Y4Au3Zn (P4/mmm)

The starting structure is a calculated one from the Alexandria database (agm005925364).

Structure relaxed by r2SCAN in our DFT code. Also run on that structure: the hybrid HSE06 (our DFT code). Relaxed separately: PBEsol (our DFT code) and the machine-learned potential PET-OMat-S.

Computing times, on virtual CPUs of a shared AMD EPYC server
Method | k-points | One run
r2SCAN (our DFT code) | 10×10×3 | 54 s on 1 CPU
r2SCAN (VASP) | 10×10×3 | not given
PBEsol (our DFT code) | 10×10×3 | 35 s on 1 CPU
r2SCAN+SOC (our DFT code) | 10×10×3 | 58 s on 2 CPUs
HSE06 (our DFT code) | 10×10×3 | 43 s on 8 CPUs
HSE12s (our DFT code) | 10×10×3 | 40 s on 8 CPUs
PET-OMat-S | n/a | under 1 s on 1 CPU
One run is the wall time to compute the 8-atom cell from scratch, at fixed geometry with those k-points, plus any analysis of its bands, orbitals and charges, which differs between methods.

HSE06 tends to make a metal's bands too wide and its moments too large, so a GGA is often nearer to measurement. The density of states is a broadened average over interpolated bands, and can be 20% or more from the value at the Fermi level itself.

{"space_group": "P4/mmm (No. 123)", "abc_angstrom": [3.591, 3.591, 14.223], "angles": [90, 90, 90], "sites": [["Zn", "1d", 0.5, 0.5, 0.5], ["Y", "2g", 0, 0, 0.1255], ["Y", "2g", 0, 0, 0.3763], ["Au", "1c", 0.5, 0.5, 0], ["Au", "2h", 0.5, 0.5, 0.2541]]}

Property | r2SCAN | HSE06 | PBEsol | PET-OMat-S
Formation energy (eV/atom) | −0.806 | n/a | −0.746 | −0.765
Volume per atom (Å³) | 22.92 | n/a | 22.21 | 23.23
Bulk modulus (GPa) | n/a | n/a | 87 | 74
Density of states at E_F (states/eV per atom) | 0.55 | 0.48 | 0.64 | n/a
Shear modulus (GPa) | n/a | n/a | 36 | 29
Debye temperature from elasticity (K) | n/a | n/a | 231 | 211
Highest phonon at Γ (cm⁻¹) | n/a | n/a | 178 | 156

It has no band gap in r2SCAN. It has none in HSE06 or HSE12s either.

At 0 K, PBEsol finds no imaginary vibration at the zone centre.